Relaxed structures: Y2MnPt3Ga4

One point defect at a time was put into Y2MnPt3Ga4: Ga vacancy (site 1 of 3); Y vacancy; Ga-on-Pt antisite (5-fold site). The perfect cell has 30 atoms. Its lattice was held, and the atoms relaxed.

Y2MnPt3Ga4 (P-4m2), spin-polarized, relaxed in PBEsol:
{"group": "P-4m2", "cell": {"a": 4.013, "c": 11.02}, "sites": [["Ga", "1c", 0.5, 0.5, 0.5], ["Ga", "1d", 0, 0, 0.5], ["Ga", "2g", 0, 0.5, 0.1353], ["Mn", "1a", 0, 0, 0], ["Pt", "1b", 0.5, 0.5, 0], ["Pt", "2g", 0, 0.5, 0.3588], ["Y", "2g", 0, 0.5, 0.7543]]}

A neutral Ga vacancy (site 1 of 3) in Y2MnPt3Ga4 (P-4m2), 30-atom cell, spin-polarized, relaxed in PBEsol:
{"group": "C222", "cell": {"a": 5.675, "b": 17.025, "c": 11.02}, "sites": [["Ga", "2d", 0, 0, 0.5], ["Ga", "4h", 0, 0.1623, 0.5], ["Ga", "4h", 0, 0.3402, 0.5], ["Ga", "4k", 0.25, 0.25, 0.1399], ["Ga", "8l", 0.2465, 0.4163, 0.865], ["Mn", "2a", 0, 0, 0], ["Mn", "4g", 0, 0.3315, 0], ["Pt", "2b", 0, 0.5, 0], ["Pt", "4g", 0, 0.1676, 0], ["Pt", "4k", 0.25, 0.25, 0.3657], ["Pt", "8l", 0.2413, 0.4222, 0.6411], ["Y", "4k", 0.25, 0.25, 0.7469], ["Y", "8l", 0.2459, 0.0834, 0.2472]]}

A neutral Y vacancy in Y2MnPt3Ga4 (P-4m2), 30-atom cell, spin-polarized, relaxed in PBEsol:
29
Lattice="4.0129 4.0129 0 -8.0258 4.0129 0 0 0 11.0201" pbc="T T T"
Mn -4.013 4.013 0.042
Pt -2.006 6.019 0.03
Ga -1.93 3.943 1.504
Ga -6.096 4.083 1.504
Ga 2.006 4.013 1.578
Y -4.01 2.026 2.697
Y -4.016 5.999 2.697
Pt -5.989 3.949 3.957
Pt 2.006 4.013 4.03
Pt -2.037 4.076 3.957
Ga -2 2.041 5.461
Ga -8.004 4.005 5.477
Ga -4.013 4.013 5.52
Ga -0.022 4.021 5.477
Ga -6.026 5.984 5.461
Ga -2.006 6.019 5.551
Pt 0 2.006 7.024
Pt -4.001 2.018 7.077
Pt -4.025 6.008 7.077
Y -6.026 4.016 8.32
Y -1.999 4.01 8.32
Y 2.006 4.013 8.274
Ga -4.025 2.025 9.541
Ga 0 2.006 9.497
Ga -4 6 9.541
Pt -2.004 1.97 10.991
Pt 2.004 2.043 10.991
Mn 0.039 4.002 11.005
Mn 3.974 4.024 11.005

A neutral Ga-on-Pt antisite (5-fold site) in Y2MnPt3Ga4 (P-4m2), 30-atom cell, spin-polarized, relaxed in PBEsol:
30
Lattice="4.0129 4.0129 0 -8.0258 4.0129 0 0 0 11.0201" pbc="T T T"
Pt -2.006 6.019 0
Ga -6.015 4.009 1.505
Ga -2.01 4.017 1.505
Ga 2.006 4.013 1.477
Y -4.01 2.005 2.705
Y 0 2.006 2.71
Y -4.016 6.021 2.705
Pt 2.006 4.013 3.934
Pt -6.011 4.011 3.967
Pt -2.014 4.015 3.967
Ga -0.007 0.008 5.502
Ga -1.998 1.997 5.509
Ga 1.998 2.016 5.509
Ga -4.013 4.013 5.534
Ga 0.007 4.005 5.502
Ga -2.006 6.019 5.524
Ga 0 2.006 7.108
Pt -4.024 6.041 7.065
Pt 0.011 5.997 7.065
Y -5.987 3.99 8.287
Y -2.039 4.036 8.287
Y 2.006 4.013 8.32
Ga 0 2.006 9.549
Ga -4.01 6.022 9.514
Ga -0.003 6.016 9.514
Pt -2.018 2.018 11.016
Mn -8.01 4.008 11.016
Mn -4.013 4.013 11.015
Mn -0.015 4.018 11.016
Pt -6.008 6.008 11.016
